Relaxed structures: CaV2O6

Biaxial strain was applied to CaV2O6 in the (001) plane. Positive strain is tensile. The atoms and the rest of the lattice relaxed, so that the only stress is the imposed one.

CaV2O6 (C2/m), -2.4% biaxial strain in the (001) plane, relaxed in r2SCAN (VASP):
{"group": "C2/m", "cell": {"a": 9.872, "b": 3.555, "c": 7.279, "beta": 102.93}, "sites": [["Ca", "2a", 0, 0, 0], ["O", "4i", 0.0802, 0, 0.722], ["O", "4i", 0.1462, 0.5, 0.1243], ["O", "4i", 0.2451, 0, 0.3982], ["V", "4i", 0.2329, 0, 0.6712]]}

CaV2O6 (C2/m), -2.4% biaxial strain in the (001) plane, relaxed in PBEsol (VASP):
{"group": "C2/m", "cell": {"a": 10.071, "b": 3.534, "c": 7.295, "beta": 101.71}, "sites": [["Ca", "2a", 0, 0, 0], ["O", "4i", 0.0938, 0, 0.7349], ["O", "4i", 0.1382, 0.5, 0.1278], ["O", "4i", 0.2368, 0, 0.397], ["V", "4i", 0.2409, 0, 0.6746]]}

CaV2O6 (C2/m), -2.4% biaxial strain in the (001) plane, relaxed in HSE06 (VASP):
{"group": "C2/m", "cell": {"a": 10.411, "b": 3.548, "c": 7.301, "beta": 100.8}, "sites": [["Ca", "2a", 0, 0, 0], ["O", "4i", 0.1118, 0, 0.7497], ["O", "4i", 0.1295, 0.5, 0.1403], ["O", "4i", 0.2347, 0, 0.3981], ["V", "4i", 0.248, 0, 0.6755]]}

CaV2O6 (C2/m), -1.2% biaxial strain in the (001) plane, relaxed in r2SCAN (VASP):
{"group": "C2/m", "cell": {"a": 9.995, "b": 3.598, "c": 7.209, "beta": 103.38}, "sites": [["Ca", "2a", 0, 0, 0], ["O", "4i", 0.0836, 0, 0.7239], ["O", "4i", 0.1438, 0.5, 0.125], ["O", "4i", 0.2471, 0, 0.3979], ["V", "4i", 0.2336, 0, 0.6705]]}

CaV2O6 (C2/m), -1.2% biaxial strain in the (001) plane, relaxed in PBEsol (VASP):
{"group": "C2/m", "cell": {"a": 10.195, "b": 3.577, "c": 7.23, "beta": 102.27}, "sites": [["Ca", "2a", 0, 0, 0], ["O", "4i", 0.097, 0, 0.7378], ["O", "4i", 0.1358, 0.5, 0.1295], ["O", "4i", 0.2409, 0, 0.3971], ["V", "4i", 0.2409, 0, 0.6739]]}

CaV2O6 (C2/m), -1.2% biaxial strain in the (001) plane, relaxed in HSE06 (VASP):
{"group": "C2/m", "cell": {"a": 10.54, "b": 3.592, "c": 7.237, "beta": 101.05}, "sites": [["Ca", "2a", 0, 0, 0], ["O", "4i", 0.1169, 0, 0.7553], ["O", "4i", 0.1259, 0.5, 0.1437], ["O", "4i", 0.2372, 0, 0.3978], ["V", "4i", 0.2493, 0, 0.6752]]}

CaV2O6 (C2/m), +1.2% biaxial strain in the (001) plane, relaxed in r2SCAN (VASP):
{"group": "C2/m", "cell": {"a": 10.238, "b": 3.686, "c": 7.079, "beta": 103.79}, "sites": [["Ca", "2a", 0, 0, 0], ["O", "4i", 0.0923, 0, 0.7294], ["O", "4i", 0.1381, 0.5, 0.1266], ["O", "4i", 0.247, 0, 0.3957], ["V", "4i", 0.2369, 0, 0.6702]]}

CaV2O6 (C2/m), +1.2% biaxial strain in the (001) plane, relaxed in PBEsol (VASP):
{"group": "C2/m", "cell": {"a": 10.444, "b": 3.664, "c": 7.117, "beta": 102.54}, "sites": [["Ca", "2a", 0, 0, 0], ["O", "4i", 0.1079, 0, 0.7484], ["O", "4i", 0.1281, 0.5, 0.1354], ["O", "4i", 0.2429, 0, 0.3957], ["V", "4i", 0.2448, 0, 0.6734]]}

CaV2O6 (C2/m), +1.2% biaxial strain in the (001) plane, relaxed in HSE06 (VASP):
{"group": "C2/m", "cell": {"a": 10.799, "b": 3.679, "c": 7.084, "beta": 101.11}, "sites": [["Ca", "2a", 0, 0, 0], ["O", "4i", 0.118, 0.5, 0.1511], ["O", "4i", 0.1288, 0, 0.7693], ["O", "4i", 0.2386, 0, 0.396], ["V", "4i", 0.2464, 0.5, 0.3244]]}

CaV2O6 (C2/m), +2.4% biaxial strain in the (001) plane, relaxed in r2SCAN (VASP):
{"group": "C2/m", "cell": {"a": 10.36, "b": 3.729, "c": 7.013, "beta": 103.94}, "sites": [["Ca", "2a", 0, 0, 0], ["O", "4i", 0.0969, 0, 0.7328], ["O", "4i", 0.1351, 0.5, 0.1276], ["O", "4i", 0.2463, 0, 0.3943], ["V", "4i", 0.2388, 0, 0.6702]]}

CaV2O6 (C2/m), +2.4% biaxial strain in the (001) plane, relaxed in PBEsol (VASP):
{"group": "C2/m", "cell": {"a": 10.568, "b": 3.707, "c": 7.054, "beta": 102.53}, "sites": [["Ca", "2a", 0, 0, 0], ["O", "4i", 0.114, 0, 0.7546], ["O", "4i", 0.1241, 0.5, 0.1385], ["O", "4i", 0.2424, 0, 0.3944], ["V", "4i", 0.2473, 0, 0.6736]]}

CaV2O6 (C2/m), +2.4% biaxial strain in the (001) plane, relaxed in HSE06 (VASP):
{"group": "C2/m", "cell": {"a": 10.928, "b": 3.722, "c": 6.993, "beta": 101.05}, "sites": [["Ca", "2a", 0, 0, 0], ["O", "4i", 0.1142, 0.5, 0.1546], ["O", "4i", 0.135, 0, 0.7771], ["O", "4i", 0.2383, 0, 0.3945], ["V", "4i", 0.2441, 0.5, 0.3239]]}

CaV2O6 (C2/m), +2.4% biaxial strain in the (001) plane, other dimensions held, relaxed in r2SCAN (VASP):
{"group": "C2/m", "cell": {"a": 10.36, "b": 3.729, "c": 7.15, "beta": 103.91}, "sites": [["Ca", "2a", 0, 0, 0], ["O", "4i", 0.1007, 0, 0.7375], ["O", "4i", 0.1318, 0.5, 0.1348], ["O", "4i", 0.2467, 0, 0.3967], ["V", "4i", 0.2403, 0, 0.6691]]}

CaV2O6 (C2/m), +2.4% biaxial strain in the (001) plane, other dimensions held, relaxed in PBEsol (VASP):
{"group": "C2/m", "cell": {"a": 10.568, "b": 3.707, "c": 7.179, "beta": 102.8}, "sites": [["Ca", "2a", 0, 0, 0], ["O", "4i", 0.1181, 0, 0.7596], ["O", "4i", 0.1205, 0.5, 0.1455], ["O", "4i", 0.2436, 0, 0.3967], ["V", "4i", 0.2484, 0, 0.6725]]}

CaV2O6 (C2/m), +2.4% biaxial strain in the (001) plane, other dimensions held, relaxed in HSE06 (VASP):
{"group": "C2/m", "cell": {"a": 10.926, "b": 3.722, "c": 7.171, "beta": 101.45}, "sites": [["Ca", "2a", 0, 0, 0], ["O", "4i", 0.1139, 0.5, 0.1587], ["O", "4i", 0.136, 0, 0.7751], ["O", "4i", 0.2393, 0, 0.3972], ["V", "4i", 0.2443, 0.5, 0.3257]]}
